Monoclinic Cs5HBr3F from first principles

Cs5HBr3F was modelled from Cs5HF4 (C2/m) by replacing 75% of the F by Br in an ordered pattern.

Method
Our DFT code relaxed the cell in r2SCAN, with our DFT code's soft PAW datasets, plane waves to 500 eV, Gaussian smearing of 0.02 eV. That geometry also served for the hybrid HSE06 (VASP). A copy was also relaxed with PBEsol (our DFT code).

Computing times, on virtual CPUs of a shared AMD EPYC server
Method | k-points | One run
r2SCAN (our DFT code) | 6×6×6 | 3.7 min on 1 CPU
PBEsol (our DFT code) | 6×6×6 | 2.7 min on 1 CPU
r2SCAN+D3(BJ)-ATM+SOC (our DFT code) | 6×6×6 | 2.7 min on 4 CPUs
DD-RSH-CAM+SOC (our DFT code) | 4×4×4 | 8.1 min on 12 CPUs
HSE06 (VASP) | 4×4×4 | not given
One run is the wall time to compute the 10-atom cell from scratch, at fixed geometry with those k-points, plus any analysis of its bands, orbitals and charges, which differs between methods. One run of DD-RSH-CAM+SOC (our DFT code) leaves out the run for its permittivity. Semilocal runs correct the energies, forces and stresses of HSE06 (VASP) for a coarse k-mesh, and a single run's time leaves them out.

The formation energy's elemental references include the Br2 molecule. The HSE06 k-mesh is coarse, which can put its gap about 0.05 eV off.

Structure
data_Cs5HBr3F
_symmetry_space_group_name_H-M 'Cm'
_symmetry_Int_Tables_number 8
_cell_length_a 16.297
_cell_length_b 4.775
_cell_length_c 12.008
_cell_angle_alpha 90
_cell_angle_beta 118.75
_cell_angle_gamma 90
loop_
_atom_site_label
_atom_site_fract_x
_atom_site_fract_y
_atom_site_fract_z
H1 0.9919 0 0.4735
Br1 0.7973 0 0.6903
Br2 0.2017 0 0.2936
Br3 0.5943 0 0.9123
F1 0.395 0 0.0993
Cs1 0.9806 0 0.0188
Cs2 0.8215 0 0.1971
Cs3 0.2224 0 0.8398
Cs4 0.5802 0 0.3893
Cs5 0.4151 0 0.5859

Properties
Property | Method and value
Band gap (eV) | r2SCAN gives 3.51, HSE06 gives 4.08, PBEsol gives 3.04
Formation energy (eV/atom) | r2SCAN gives −1.856, PBEsol gives −1.680
Volume per atom (Å³) | r2SCAN gives 40.96, PBEsol gives 39.26
Bulk modulus (GPa) | PBEsol gives 11

In r2SCAN the gap is indirect; the valence edge is mainly H s. The hybrid DD-RSH-CAM+SOC in our DFT code disagrees on the band gap, giving 5.96 eV.

Stability
At 0 K, r2SCAN finds a vibration that is very soft or unstable. Its r2SCAN energy of mixing from Cs5HF4 and Cs5HBr4 in the C2/m structure is +28 meV/atom.